Relaxed structures: NaLi2Zr3Rh3Sn3

Hydrostatic pressure was applied to NaLi2Zr3Rh3Sn3. The atoms and the lattice relaxed at each pressure.

NaLi2Zr3Rh3Sn3 (Imm2), relaxed in r2SCAN+rVV10+SOC:
{"group": "Imm2", "cell": {"a": 4.578, "b": 13.735, "c": 6.487}, "sites": [["Li", "4d", 0, 0.333, 0.9996], ["Na", "2a", 0, 0, 0.0004], ["Rh", "2a", 0, 0, 0.4985], ["Rh", "4d", 0, 0.3332, 0.5011], ["Sn", "2b", 0, 0.5, 0.2415], ["Sn", "4d", 0, 0.1696, 0.2539], ["Zr", "2b", 0, 0.5, 0.7548], ["Zr", "4d", 0, 0.1685, 0.7478]]}

NaLi2Zr3Rh3Sn3 (Imm2), at 3 GPa, relaxed in HSE06:
{"group": "Imm2", "cell": {"a": 4.542, "b": 13.626, "c": 6.435}, "sites": [["Li", "4d", 0, 0.3331, 0.0004], ["Na", "2a", 0, 0, 0.9997], ["Rh", "2a", 0, 0, 0.5016], ["Rh", "4d", 0, 0.3331, 0.4989], ["Sn", "2b", 0, 0.5, 0.7582], ["Sn", "4d", 0, 0.1695, 0.7462], ["Zr", "2b", 0, 0.5, 0.2451], ["Zr", "4d", 0, 0.1685, 0.2523]]}

NaLi2Zr3Rh3Sn3 (Imm2), at 3 GPa, relaxed in PBEsol:
{"group": "Imm2", "cell": {"a": 4.529, "b": 13.586, "c": 6.417}, "sites": [["Li", "4d", 0, 0.333, 0.0004], ["Na", "2a", 0, 0, 0.9995], ["Rh", "2a", 0, 0, 0.5015], ["Rh", "4d", 0, 0.3333, 0.499], ["Sn", "2b", 0, 0.5, 0.7584], ["Sn", "4d", 0, 0.1696, 0.7461], ["Zr", "2b", 0, 0.5, 0.2451], ["Zr", "4d", 0, 0.1684, 0.2522]]}

NaLi2Zr3Rh3Sn3 (Imm2), at 3 GPa, relaxed in r2SCAN:
{"group": "Imm2", "cell": {"a": 4.56, "b": 13.679, "c": 6.461}, "sites": [["Li", "4d", 0, 0.3331, 0.9996], ["Na", "2a", 0, 0, 0.0005], ["Rh", "2a", 0, 0, 0.4985], ["Rh", "4d", 0, 0.3332, 0.5011], ["Sn", "2b", 0, 0.5, 0.2415], ["Sn", "4d", 0, 0.1696, 0.254], ["Zr", "2b", 0, 0.5, 0.7547], ["Zr", "4d", 0, 0.1684, 0.7478]]}

NaLi2Zr3Rh3Sn3 (Imm2), at 3 GPa, relaxed in r2SCAN+rVV10+SOC:
{"group": "Imm2", "cell": {"a": 4.545, "b": 13.637, "c": 6.44}, "sites": [["Li", "4d", 0, 0.3331, 0.0004], ["Na", "2a", 0, 0, 0.9995], ["Rh", "2a", 0, 0, 0.5015], ["Rh", "4d", 0, 0.3333, 0.499], ["Sn", "2b", 0, 0.5, 0.7584], ["Sn", "4d", 0, 0.1696, 0.7461], ["Zr", "2b", 0, 0.5, 0.2455], ["Zr", "4d", 0, 0.1684, 0.2521]]}

NaLi2Zr3Rh3Sn3 (Imm2), at 6 GPa, relaxed in HSE06:
{"group": "Imm2", "cell": {"a": 4.513, "b": 13.537, "c": 6.393}, "sites": [["Li", "4d", 0, 0.3331, 0.0004], ["Na", "2a", 0, 0, 0.9996], ["Rh", "2a", 0, 0, 0.5015], ["Rh", "4d", 0, 0.3332, 0.4989], ["Sn", "2b", 0, 0.5, 0.7582], ["Sn", "4d", 0, 0.1695, 0.7462], ["Zr", "2b", 0, 0.5, 0.2453], ["Zr", "4d", 0, 0.1685, 0.2522]]}

NaLi2Zr3Rh3Sn3 (Imm2), at 6 GPa, relaxed in PBEsol:
{"group": "Imm2", "cell": {"a": 4.499, "b": 13.497, "c": 6.374}, "sites": [["Li", "4d", 0, 0.3331, 0.0005], ["Na", "2a", 0, 0, 0.9994], ["Rh", "2a", 0, 0, 0.5014], ["Rh", "4d", 0, 0.3334, 0.499], ["Sn", "2b", 0, 0.5, 0.7584], ["Sn", "4d", 0, 0.1696, 0.7461], ["Zr", "2b", 0, 0.5, 0.2454], ["Zr", "4d", 0, 0.1684, 0.2521]]}

NaLi2Zr3Rh3Sn3 (Imm2), at 6 GPa, relaxed in r2SCAN:
{"group": "Imm2", "cell": {"a": 4.529, "b": 13.588, "c": 6.417}, "sites": [["Li", "4d", 0, 0.3331, 0.0005], ["Na", "2a", 0, 0, 0.9994], ["Rh", "2a", 0, 0, 0.5015], ["Rh", "4d", 0, 0.3334, 0.499], ["Sn", "2b", 0, 0.5, 0.7585], ["Sn", "4d", 0, 0.1696, 0.746], ["Zr", "2b", 0, 0.5, 0.2455], ["Zr", "4d", 0, 0.1684, 0.2521]]}

NaLi2Zr3Rh3Sn3 (Imm2), at 6 GPa, relaxed in r2SCAN+rVV10+SOC:
{"group": "Imm2", "cell": {"a": 4.516, "b": 13.548, "c": 6.397}, "sites": [["Li", "4d", 0, 0.3331, 0.0005], ["Na", "2a", 0, 0, 0.9994], ["Rh", "2a", 0, 0, 0.5015], ["Rh", "4d", 0, 0.3335, 0.499], ["Sn", "2b", 0, 0.5, 0.7584], ["Sn", "4d", 0, 0.1696, 0.7461], ["Zr", "2b", 0, 0.5, 0.2457], ["Zr", "4d", 0, 0.1683, 0.252]]}

NaLi2Zr3Rh3Sn3 (Imm2), at 9 GPa, relaxed in HSE06:
{"group": "Imm2", "cell": {"a": 4.486, "b": 13.456, "c": 6.354}, "sites": [["Li", "4d", 0, 0.3331, 0.0004], ["Na", "2a", 0, 0, 0.9995], ["Rh", "2a", 0, 0, 0.5015], ["Rh", "4d", 0, 0.3334, 0.499], ["Sn", "2b", 0, 0.5, 0.7582], ["Sn", "4d", 0, 0.1696, 0.7462], ["Zr", "2b", 0, 0.5, 0.2455], ["Zr", "4d", 0, 0.1684, 0.2521]]}

NaLi2Zr3Rh3Sn3 (Imm2), at 9 GPa, relaxed in PBEsol:
{"group": "Imm2", "cell": {"a": 4.472, "b": 13.415, "c": 6.335}, "sites": [["Li", "4d", 0, 0.3331, 0.0005], ["Na", "2a", 0, 0, 0.9994], ["Rh", "2a", 0, 0, 0.5014], ["Rh", "4d", 0, 0.3335, 0.499], ["Sn", "2b", 0, 0.5, 0.7584], ["Sn", "4d", 0, 0.1696, 0.7461], ["Zr", "2b", 0, 0.5, 0.2455], ["Zr", "4d", 0, 0.1683, 0.2521]]}

NaLi2Zr3Rh3Sn3 (Imm2), at 9 GPa, relaxed in r2SCAN:
{"group": "Imm2", "cell": {"a": 4.501, "b": 13.504, "c": 6.377}, "sites": [["Li", "4d", 0, 0.3331, 0.0005], ["Na", "2a", 0, 0, 0.9994], ["Rh", "2a", 0, 0, 0.5015], ["Rh", "4d", 0, 0.3335, 0.499], ["Sn", "2b", 0, 0.5, 0.7584], ["Sn", "4d", 0, 0.1696, 0.746], ["Zr", "2b", 0, 0.5, 0.2457], ["Zr", "4d", 0, 0.1683, 0.252]]}

NaLi2Zr3Rh3Sn3 (Imm2), at 9 GPa, relaxed in r2SCAN+rVV10+SOC:
{"group": "Imm2", "cell": {"a": 4.489, "b": 13.466, "c": 6.358}, "sites": [["Li", "4d", 0, 0.3331, 0.0005], ["Na", "2a", 0, 0, 0.9994], ["Rh", "2a", 0, 0, 0.5015], ["Rh", "4d", 0, 0.3336, 0.499], ["Sn", "2b", 0, 0.5, 0.7584], ["Sn", "4d", 0, 0.1696, 0.7461], ["Zr", "2b", 0, 0.5, 0.2459], ["Zr", "4d", 0, 0.1682, 0.2519]]}

NaLi2Zr3Rh3Sn3 (Imm2), at 12 GPa, relaxed in HSE06:
{"group": "Imm2", "cell": {"a": 4.461, "b": 13.381, "c": 6.318}, "sites": [["Li", "4d", 0, 0.3332, 0.9995], ["Na", "2a", 0, 0, 0.0005], ["Rh", "2a", 0, 0, 0.4985], ["Rh", "4d", 0, 0.3335, 0.501], ["Sn", "2b", 0, 0.5, 0.2418], ["Sn", "4d", 0, 0.1696, 0.2538], ["Zr", "2b", 0, 0.5, 0.7544], ["Zr", "4d", 0, 0.1683, 0.748]]}

NaLi2Zr3Rh3Sn3 (Imm2), at 12 GPa, relaxed in PBEsol:
{"group": "Imm2", "cell": {"a": 4.447, "b": 13.339, "c": 6.299}, "sites": [["Li", "4d", 0, 0.3331, 0.0005], ["Na", "2a", 0, 0, 0.9993], ["Rh", "2a", 0, 0, 0.5014], ["Rh", "4d", 0, 0.3336, 0.499], ["Sn", "2b", 0, 0.5, 0.7583], ["Sn", "4d", 0, 0.1696, 0.7461], ["Zr", "2b", 0, 0.5, 0.2457], ["Zr", "4d", 0, 0.1683, 0.252]]}

NaLi2Zr3Rh3Sn3 (Imm2), at 12 GPa, relaxed in r2SCAN:
{"group": "Imm2", "cell": {"a": 4.476, "b": 13.427, "c": 6.34}, "sites": [["Li", "4d", 0, 0.3332, 0.0005], ["Na", "2a", 0, 0, 0.9993], ["Rh", "2a", 0, 0, 0.5015], ["Rh", "4d", 0, 0.3336, 0.499], ["Sn", "2b", 0, 0.5, 0.7584], ["Sn", "4d", 0, 0.1696, 0.746], ["Zr", "2b", 0, 0.5, 0.2459], ["Zr", "4d", 0, 0.1682, 0.2519]]}

NaLi2Zr3Rh3Sn3 (Imm2), at 12 GPa, relaxed in r2SCAN+rVV10+SOC:
{"group": "Imm2", "cell": {"a": 4.464, "b": 13.391, "c": 6.322}, "sites": [["Li", "4d", 0, 0.3332, 0.9995], ["Na", "2a", 0, 0, 0.0007], ["Rh", "2a", 0, 0, 0.4985], ["Rh", "4d", 0, 0.3337, 0.501], ["Sn", "2b", 0, 0.5, 0.2416], ["Sn", "4d", 0, 0.1696, 0.2539], ["Zr", "2b", 0, 0.5, 0.754], ["Zr", "4d", 0, 0.1682, 0.7481]]}

NaLi2Zr3Rh3Sn3 (Imm2), at 12 GPa, relaxed in HISS:
{"group": "Imm2", "cell": {"a": 4.453, "b": 13.357, "c": 6.307}, "sites": [["Li", "4d", 0, 0.3332, 0.0004], ["Na", "2a", 0, 0, 0.9995], ["Rh", "2a", 0, 0, 0.5014], ["Rh", "4d", 0, 0.3334, 0.499], ["Sn", "2b", 0, 0.5, 0.7579], ["Sn", "4d", 0, 0.1695, 0.7463], ["Zr", "2b", 0, 0.5, 0.2458], ["Zr", "4d", 0, 0.1683, 0.252]]}
